Tetragonal AgCdPS4 from first principles

AgCdPS4 was derived from NaCdPS4 (I-4) by replacing Na by Ag.

We optimised the atoms and lattice with plane-wave HSE06 in VASP, keeping the symmetry. We then ran G0W0@HSE06 (VASP) on the result. For comparison we relaxed it with r2SCAN (VASP) and the machine-learned potential SevenNet-0.

Computing times, on virtual CPUs of a shared Intel Xeon server
Method | k-points | One run
HSE06 (VASP) | 3×3×3 | not given
r2SCAN (VASP) | 6×6×6 | not given
TPSS (VASP) | 6×6×6 | not given
TASK (GPAW) | 6×6×6 | 3.6 min on 2 CPUs
G0W0@HSE06 (VASP) | 2×2×2 | not given
evGW0@r2SCAN (VASP) | 2×2×2 | not given
G0W0+BSE (VASP) | 6×6×6 | not given
SevenNet-0 | n/a | under 1 s on 1 CPU
One run is the wall time to compute the 7-atom cell from scratch, at fixed geometry with those k-points, plus any analysis of its bands, orbitals and charges, which differs between methods. Semilocal runs correct the energies, forces and stresses of HSE06 (VASP) for a coarse k-mesh, and a single run's time leaves them out. The time of a method with +BSE in its name includes its semilocal bands and screening, but not the run whose gap it borrows.

The G0W0@HSE06 gap is rough, as its basis and k-mesh aren't fully converged. The formation energy's elemental references include orthorhombic P and the S8 molecule. The HSE06 k-mesh is coarse, which can put its gap about 0.05 eV off.

Property | HSE06 | G0W0@HSE06 | r2SCAN | SevenNet-0
Band gap (eV) | 3.10 | 3.52 | 2.38 | n/a
Formation energy (eV/atom) | −0.423 | n/a | −0.445 | −0.340
Volume per atom (Å³) | 24.86 | n/a | 24.46 | 25.06
Bulk modulus (GPa) | n/a | n/a | n/a | 23
Harmonic-mean electron mass (m_e) | 0.281 | n/a | 0.289 | n/a
Harmonic-mean hole mass (m_e) | 0.77 | n/a | 0.79 | n/a

In HSE06 the gap is indirect. The self-consistent evGW0@r2SCAN in the program VASP gives a band gap of 3.36 eV. The hybrid DD-RSH-CAM in the program VASP has no result, as it needs a permittivity, and no sound one was reached. Excitons were added by the Bethe-Salpeter equation (G0W0+BSE, in VASP), on r2SCAN bands moved rigidly to the gap of G0W0@HSE06. In tests, such excitons' binding energies lay 10 to 90% above those of published calculations. The ions are held still. In a polar crystal their screening weakens the real binding, at times severalfold if it is well under 1 eV. The equation's k-mesh and limited bands can put its refractive index 5% off, or 10% near the absorption edge. Too narrow a borrowed gap puts the excitons too low by as much, and an index too high. In G0W0+BSE, the lowest direct exciton's binding energy is 0.37 eV, the lowest bright exciton's energy is 3.70 eV and the mean refractive index at 589 nm is 2.42. The binding energy counts from the smallest direct gap, and that exciton is bright.

At 0 K, SevenNet-0 finds no imaginary vibration in a supercell of 56 atoms.

data_AgCdPS4
_symmetry_space_group_name_H-M 'I-4'
_symmetry_Int_Tables_number 82
_cell_length_a 6.039
_cell_length_b 6.039
_cell_length_c 9.541
_cell_angle_alpha 90
_cell_angle_beta 90
_cell_angle_gamma 90
loop_
_atom_site_label
_atom_site_fract_x
_atom_site_fract_y
_atom_site_fract_z
Ag1 0 0 0
P1 0.5 0 0.25
S1 0.2932 0.2064 0.1423
Cd1 0 0 0.5

Cd has 4 S at 2.56 Å; Ag has 4 S at 2.56 Å; P has 4 S at 2.04 Å.